Relaxed structures: AuAsP2Se7

Sheets with different numbers of (010) layers were taken from layered AuAsP2Se7, stacked as in the bulk. Indices refer to the conventional cell of the ordered crystal (C2). Each sheet stands free in vacuum, and its atoms and in-plane lattice relaxed.

AuAsP2Se7 (C2), relaxed in PBE+D3(BJ) (GPAW):
{"group": "C2", "cell": {"a": 8.259, "b": 11.647, "c": 6.293, "beta": 107.07}, "sites": [["As", "2a", 0, 0.1174, 0], ["Au", "2a", 0, 0.6873, 0], ["P", "4c", 0.1983, 0.5238, 0.4208], ["Se", "2b", 0, 0.6428, 0.5], ["Se", "4c", 0.125, 0.9605, 0.2534], ["Se", "4c", 0.1423, 0.3662, 0.2505], ["Se", "4c", 0.2074, 0.1758, 0.7473]]}

A sheet of AuAsP2Se7 (C2), 1 layer, relaxed in PBE+D3(BJ) (GPAW):
11
Lattice="6.3379 -0.0058 0 -2.5079 7.8964 0 0 0 16.7163" pbc="T T F"
Se 3.721 2.95 6.516
Se 0.109 4.941 6.516
Se 1.213 1.067 7.617
Se 2.617 6.824 7.617
P 2.877 2.419 8.345
P 0.953 5.471 8.345
As 0 0 9.434
Se 1.915 3.945 9.787
Se 4.198 1.638 10.089
Se -0.368 6.253 10.089
Au -1.254 3.948 10.186

A sheet of AuAsP2Se7 (C2), 2 layers, relaxed in PBE+D3(BJ) (GPAW):
22
Lattice="6.3117 0.0078 0 -2.4806 7.8892 0 0 0 22.571" pbc="T T F"
Se 3.709 2.983 6.514
Se 0.122 4.914 6.514
Se 1.24 1.069 7.599
Se 2.591 6.828 7.599
P 2.877 2.433 8.347
P 0.955 5.464 8.347
As 0 0 9.407
Se 1.916 3.949 9.803
Se 4.209 1.636 10.07
Se -0.377 6.261 10.07
Au -1.24 3.945 10.23
Se 1.223 1.141 12.371
Se 2.608 6.756 12.371
Se 3.813 2.948 13.46
Se 0.019 4.949 13.46
P 2.166 1.571 14.193
P 1.665 6.326 14.193
As -1.24 3.945 15.289
Se 3.156 0.004 15.573
Se 0.891 2.301 15.996
Se 2.94 5.596 15.996
Au 0 0 16.079
